Relaxed structures: TiCoSi

A uniaxial stress strained TiCoSi along [1-100]. Positive strain is tensile. Indices refer to the conventional cell of the ordered crystal (P-62m). The atoms and the rest of the lattice relaxed, so that the only stress is the imposed one.

TiCoSi (P-62m), -1% uniaxial strain along [1-100], relaxed in PBE (VASP):
{"group": "Amm2", "cell": {"a": 3.725, "b": 10.329, "c": 6.035}, "sites": [["Co", "2a", 0, 0, 0.2416], ["Co", "4d", 0, 0.1212, 0.8776], ["Si", "2b", 0.5, 0, 0.9995], ["Si", "4d", 0, 0.1666, 0.4999], ["Ti", "2b", 0.5, 0, 0.5658], ["Ti", "4e", 0.5, 0.218, 0.219]]}

TiCoSi (P-62m), -2% uniaxial strain along [1-100], relaxed in PBE (VASP):
{"group": "Amm2", "cell": {"a": 3.74, "b": 10.225, "c": 6.047}, "sites": [["Co", "2a", 0, 0, 0.2404], ["Co", "4d", 0, 0.1211, 0.8766], ["Si", "2b", 0.5, 0, 0.9989], ["Si", "4d", 0, 0.1666, 0.4999], ["Ti", "2b", 0.5, 0, 0.5659], ["Ti", "4e", 0.5, 0.2187, 0.2209]]}

TiCoSi (P-62m), -3% uniaxial strain along [1-100], relaxed in PBE (VASP):
{"group": "Amm2", "cell": {"a": 3.754, "b": 10.121, "c": 6.06}, "sites": [["Co", "2a", 0, 0, 0.2392], ["Co", "4d", 0, 0.1211, 0.8756], ["Si", "2b", 0.5, 0, 0.9982], ["Si", "4d", 0, 0.1665, 0.4999], ["Ti", "2b", 0.5, 0, 0.5661], ["Ti", "4e", 0.5, 0.2194, 0.2227]]}

TiCoSi (P-62m), -3% uniaxial strain along [1-100], other dimensions held, relaxed in PBE (VASP):
{"group": "Amm2", "cell": {"a": 3.711, "b": 10.121, "c": 6.024}, "sites": [["Co", "2a", 0, 0, 0.2399], ["Co", "4d", 0, 0.1211, 0.8761], ["Si", "2b", 0.5, 0, 0.9986], ["Si", "4d", 0, 0.1665, 0.4999], ["Ti", "2b", 0.5, 0, 0.567], ["Ti", "4e", 0.5, 0.2185, 0.2213]]}
